Trigonal Ge4Te3S from first principles

Ge4Te3S was modelled from GeTe (R3m) by replacing 25% of the Te by S in an ordered pattern.

Method
We optimised the atoms and lattice with plane-wave PBE in GPAW, keeping the symmetry. We then ran the hybrid HSE06 (VASP) on the result. For comparison we relaxed it with the machine-learned potential MACE-MPA-0 and PBEsol (VASP).

Computing times, on virtual CPUs of a shared server
Method | k-points | One run
PBE (GPAW) | 4×4×4 | 36 s on 2 CPUs
PBEsol (VASP) | 4×4×4 | not given
HSE06 (VASP) | 2×2×2 | not given
MACE-MPA-0 | n/a | under 1 s on 1 CPU
One run is the wall time to compute the 8-atom cell from scratch, at fixed geometry with those k-points, plus any analysis of its bands, orbitals and charges, which differs between methods.

Spin-orbit coupling is left out of the properties listed below, though the crystal holds Te. The formation energy's elemental references include the S8 molecule.

Structure
The crystal is trigonal, R3m (No. 160, hexagonal axes), with a = 8.306 Å, c = 10.717 Å. Its sites are Ge 3a (0, 0, 0.9960), 9b (0.1840, 0.3680, 0.3269); S 3a (0, 0, 0.5435); Te 9b (0.3309, 0.1655, 0.1879).

Properties
Band gap (eV): PBE gives 0.28, HSE06 gives 0.55, PBEsol gives 0.06
Formation energy (eV/atom): PBE gives −0.112, MACE-MPA-0 gives −0.137, PBEsol gives −0.125
Volume per atom (Å³): PBE gives 26.68, MACE-MPA-0 gives 26.67, PBEsol gives 25.20
Bulk modulus (GPa): PBE gives 36, MACE-MPA-0 gives 33, PBEsol gives 45
Shear modulus (GPa): PBE gives 21, MACE-MPA-0 gives 16, PBEsol gives 29
Debye temperature from elasticity (K): PBE gives 218, MACE-MPA-0 gives 188, PBEsol gives 251

The PBE gap is so narrow that the bands may be crossed or inverted.

Stability
The polar vibrations of monochalcogenides of Ge, Sn or Pb are sensitive to the pseudopotential, the basis and, with a narrow gap or none, the k-mesh. Under one functional, two programs can differ on them by tens of cm⁻¹, and even on whether the cell is stable, so a difference between methods needn't come from the functional. At 0 K, PBE finds no imaginary vibration at the zone centre. Its PBE energy of mixing from GeTe and GeS in the R3m structure is +19 meV/atom.